Relaxed structures: MgO

Films of MgO with (001) faces were cut to different thicknesses. Each has the bulk's composition, and bare surfaces. The in-plane lattice was held at the bulk's, and all atoms relaxed.

The (001) surface of MgO (Pm-3n), 3.8 Å film, relaxed in PBE (VASP):
8
Lattice="5.627 0 0 0 5.627 0 0 0 15.8135" pbc="T T F"
O 2.814 0 6.462
Mg 0 2.814 6.597
Mg 2.814 1.316 7.907
O 1.4 2.814 7.907
O 4.227 2.814 7.907
Mg 2.814 4.312 7.907
Mg 0 2.814 9.216
O 2.814 0 9.352

The (001) surface of MgO (Pm-3n), 6.6 Å film, relaxed in PBE (VASP):
14
Lattice="5.627 0 0 0 5.627 0 0 0 18.627" pbc="T T F"
O 2.814 0 6.437
Mg 0 2.814 6.631
Mg 2.814 1.347 7.811
Mg 2.814 4.28 7.811
O 1.409 2.814 7.881
O 4.218 2.814 7.881
O 2.814 0 9.314
Mg 0 2.814 9.314
O 0 1.404 10.746
O 0 4.223 10.746
Mg 1.467 0 10.816
Mg 4.16 0 10.816
Mg 0 2.814 11.996
O 2.814 0 12.19

The (001) surface of MgO (Pm-3n), 9.4 Å film, relaxed in PBE (VASP):
20
Lattice="5.627 0 0 0 5.627 0 0 0 21.4405" pbc="T T F"
O 2.814 0 6.429
Mg 0 2.814 6.64
Mg 2.814 1.352 7.793
Mg 2.814 4.275 7.793
O 1.412 2.814 7.882
O 4.215 2.814 7.882
O 2.814 0 9.303
Mg 0 2.814 9.338
Mg 1.422 0 10.72
Mg 4.205 0 10.72
O 0 1.405 10.72
O 0 4.222 10.72
O 2.814 0 12.138
Mg 0 2.814 12.103
Mg 2.814 1.352 13.647
O 1.412 2.814 13.559
O 4.215 2.814 13.559
Mg 2.814 4.275 13.647
Mg 0 2.814 14.8
O 2.814 0 15.012
